Relaxed structures: V3Cr4

In V3Cr4, one V atom in 12 was replaced by Sn or Ta. All runs used one cell of 28 atoms, in which the atoms and the lattice relaxed.

V3Cr4 (R-3), relaxed in HISS:
{"group": "R-3", "cell": {"a": 10.691, "c": 4.937}, "sites": [["Cr", "3a", 0, 0, 0], ["Cr", "3b", 0, 0, 0.5], ["Cr", "18f", 0.0469, 0.2353, 0.6658], ["V", "18f", 0.0492, 0.2389, 0.1653]]}

Sn substituting for V in V3Cr4 (R-3), 1 in 12, relaxed in r2SCAN:
28
Lattice="5.4464 3.1445 -3.3493 -5.4449 3.1368 -3.3539 0.0059 6.2836 3.3538" pbc="T T T"
Cr 0 6.297 -4.172
Cr 1.547 4.495 -3.352
Cr 0.769 8.513 -3.356
Cr 5.367 3.134 -3.324
Cr -2.274 5.914 -3.325
V 3.098 2.678 -2.506
V -0.788 4.045 -2.519
V -4.664 5.362 -2.525
V 2.334 6.735 -2.511
V -1.555 8.093 -2.507
V 1.575 10.786 -2.518
Cr 0.719 2.288 -1.712
Cr 3.912 4.923 -1.668
Cr -0.001 6.279 -1.677
Cr -3.93 7.562 -1.715
Cr 3.13 8.983 -1.673
Cr -0.68 10.358 -1.701
Cr -3.131 3.585 -1.578
V -1.565 1.781 -0.822
V 1.549 4.492 -0.85
V -2.316 5.829 -0.822
V 4.681 7.173 -0.85
V 0.788 8.538 -0.85
Sn -3.093 9.869 -0.832
Cr 2.311 6.726 -0.085
Cr -0.766 4.059 0.002
Cr -1.483 7.994 0.039
Cr 0.014 6.278 0.842

Sn substituting for V in V3Cr4 (R-3), 1 in 12, relaxed in PBEsol:
28
Lattice="5.412 3.1243 -3.3301 -5.4112 3.117 -3.3355 0.0059 6.2432 3.3345" pbc="T T T"
Cr 0.001 6.257 -4.149
Cr 5.328 3.113 -3.304
Cr 1.54 4.465 -3.333
Cr -2.261 5.881 -3.304
Cr 0.765 8.459 -3.336
V 3.082 2.666 -2.492
V -0.779 4.022 -2.505
V -4.638 5.33 -2.508
V 2.318 6.691 -2.498
V -1.542 8.038 -2.496
V 1.562 10.714 -2.502
Cr 0.713 2.281 -1.702
Cr 3.886 4.896 -1.66
Cr 0.001 6.237 -1.668
Cr -3.906 7.507 -1.706
Cr 3.104 8.924 -1.663
Cr -0.671 10.289 -1.693
Cr -3.108 3.562 -1.568
V -1.554 1.771 -0.819
V 1.539 4.465 -0.843
V -2.304 5.791 -0.818
V 4.649 7.13 -0.846
V 0.784 8.479 -0.843
Sn -3.076 9.805 -0.829
Cr 2.3 6.684 -0.087
Cr -0.765 4.031 0.001
Cr -1.472 7.94 0.039
Cr 0.007 6.236 0.833

Sn substituting for V in V3Cr4 (R-3), 1 in 12, relaxed in HSE06:
28
Lattice="5.4267 3.1351 -3.3115 -5.4222 3.126 -3.3126 0.0056 6.2657 3.3164" pbc="T T T"
Cr -0.009 6.279 -4.121
Cr 5.363 3.122 -3.28
Cr 1.532 4.481 -3.315
Cr -2.271 5.882 -3.284
Cr 0.77 8.493 -3.318
V 3.073 2.655 -2.479
V -0.8 4.031 -2.487
V -4.64 5.334 -2.498
V 2.328 6.719 -2.475
V -1.555 8.084 -2.472
V 1.588 10.765 -2.49
Cr 0.718 2.261 -1.698
Cr -0.008 6.265 -1.654
Cr -3.906 7.553 -1.696
Cr -0.694 10.332 -1.681
Cr -3.121 3.572 -1.556
Cr 3.901 4.895 -1.645
Cr 3.134 8.962 -1.65
V -1.559 1.763 -0.803
V 1.538 4.47 -0.846
V -2.297 5.818 -0.811
V 4.681 7.147 -0.837
V 0.781 8.529 -0.843
Sn -3.08 9.84 -0.82
Cr 2.297 6.705 -0.089
Cr -0.753 4.044 0.002
Cr -1.483 7.987 0.039
Cr 0.035 6.259 0.84

Sn substituting for V in V3Cr4 (R-3), 1 in 12, relaxed in HISS (doubtful: this method may have relaxed the cell to another structure than the given one):
28
Lattice="5.323 3.3943 -3.0457 -5.1882 2.9904 -3.2048 0.2814 6.7986 3.5128" pbc="T T T"
Cr 0.159 6.486 -3.789
Cr 1.592 4.696 -3.055
Cr 5.207 3.391 -2.981
Cr -2.064 5.978 -3.045
Cr 1.021 8.935 -2.904
V 3.062 2.857 -2.308
V -0.626 4.125 -2.273
V -4.369 5.429 -2.287
V 2.465 7.122 -2.121
V -1.214 8.419 -2.135
V 1.871 11.377 -1.965
Cr 0.716 2.407 -1.564
Cr -2.958 3.591 -1.4
Cr 0.197 6.587 -1.372
Cr -3.502 7.88 -1.395
Cr 3.935 5.279 -1.342
Cr -0.284 10.851 -1.275
Cr 3.351 9.572 -1.223
V -1.461 1.815 -0.729
V 1.658 4.778 -0.62
V -2.052 6.068 -0.609
V 4.771 7.748 -0.465
V 1.064 9.045 -0.481
Sn -2.643 10.311 -0.446
Cr -0.594 4.26 0.153
Cr 2.488 7.242 0.203
Cr -1.081 8.406 0.361
Cr 0.23 6.715 1.06

Ta substituting for V in V3Cr4 (R-3), 1 in 12, relaxed in r2SCAN:
28
Lattice="5.4281 3.1351 -3.3484 -5.4255 3.1309 -3.3483 0.0024 6.2677 3.3499" pbc="T T T"
Cr 0.008 6.268 -4.179
Cr 5.383 3.133 -3.334
Cr 1.546 4.492 -3.349
Cr -2.282 5.861 -3.34
Cr 0.769 8.481 -3.349
V 3.113 2.701 -2.525
V -0.75 4.03 -2.497
V -4.664 5.385 -2.498
V 2.326 6.719 -2.51
V -1.538 8.036 -2.525
V 1.547 10.73 -2.496
Cr 0.745 2.262 -1.692
Cr 3.894 4.918 -1.673
Cr 0.006 6.262 -1.676
Cr -3.906 7.579 -1.691
Cr 3.117 8.957 -1.679
Cr -0.719 10.316 -1.681
Cr -3.119 3.576 -1.621
V -1.555 1.791 -0.831
V 1.556 4.486 -0.841
V -2.324 5.81 -0.832
V 4.654 7.164 -0.841
V 0.778 8.501 -0.84
Ta -3.098 9.848 -0.837
Cr -0.772 4.054 0.007
Cr 2.309 6.712 -0.046
Cr -1.509 8.002 0.02
Cr -0.02 6.266 0.823

Ta substituting for V in V3Cr4 (R-3), 1 in 12, relaxed in PBEsol:
28
Lattice="5.3959 3.1159 -3.3284 -5.3924 3.1111 -3.3272 0.0024 6.229 3.3296" pbc="T T T"
Cr 0.008 6.229 -4.153
Cr 5.351 3.114 -3.313
Cr 1.539 4.462 -3.328
Cr -2.271 5.824 -3.318
Cr 0.766 8.432 -3.327
V 3.095 2.686 -2.508
V -0.745 4.008 -2.483
V -4.637 5.349 -2.481
V 2.311 6.676 -2.496
V -1.525 7.986 -2.51
V 1.539 10.663 -2.479
Cr 0.742 2.25 -1.681
Cr 3.868 4.89 -1.664
Cr 0.006 6.223 -1.665
Cr -3.879 7.53 -1.679
Cr 3.096 8.901 -1.668
Cr -0.716 10.25 -1.671
Cr -3.097 3.554 -1.611
V -1.543 1.779 -0.827
V 1.546 4.459 -0.835
V -2.308 5.775 -0.825
V 4.626 7.122 -0.838
V 0.774 8.447 -0.833
Ta -3.08 9.786 -0.832
Cr -0.768 4.026 0.006
Cr 2.299 6.671 -0.046
Cr -1.502 7.956 0.019
Cr -0.02 6.226 0.818

Ta substituting for V in V3Cr4 (R-3), 1 in 12, relaxed in HSE06:
28
Lattice="5.3917 3.1212 -3.3209 -5.3867 3.1087 -3.3244 0.0083 6.2403 3.3323" pbc="T T T"
Cr 0.012 6.235 -4.143
Cr 5.34 3.12 -3.306
Cr 1.536 4.47 -3.322
Cr -2.254 5.834 -3.313
Cr 0.766 8.432 -3.318
V 3.096 2.684 -2.51
V -0.737 4.001 -2.472
V -4.63 5.363 -2.481
V 2.315 6.691 -2.484
V -1.528 7.988 -2.5
V 1.543 10.677 -2.469
Cr 0.737 2.251 -1.68
Cr 3.875 4.895 -1.656
Cr 0.01 6.228 -1.659
Cr -3.879 7.537 -1.674
Cr 3.104 8.918 -1.66
Cr -0.7 10.267 -1.662
Cr -3.1 3.553 -1.602
V -1.549 1.781 -0.819
V 1.554 4.469 -0.837
V -2.306 5.774 -0.822
V 4.629 7.127 -0.826
V 0.778 8.462 -0.831
Ta -3.067 9.8 -0.82
Cr -0.763 4.041 0.011
Cr 2.294 6.679 -0.042
Cr -1.486 7.954 0.028
Cr -0.017 6.239 0.822
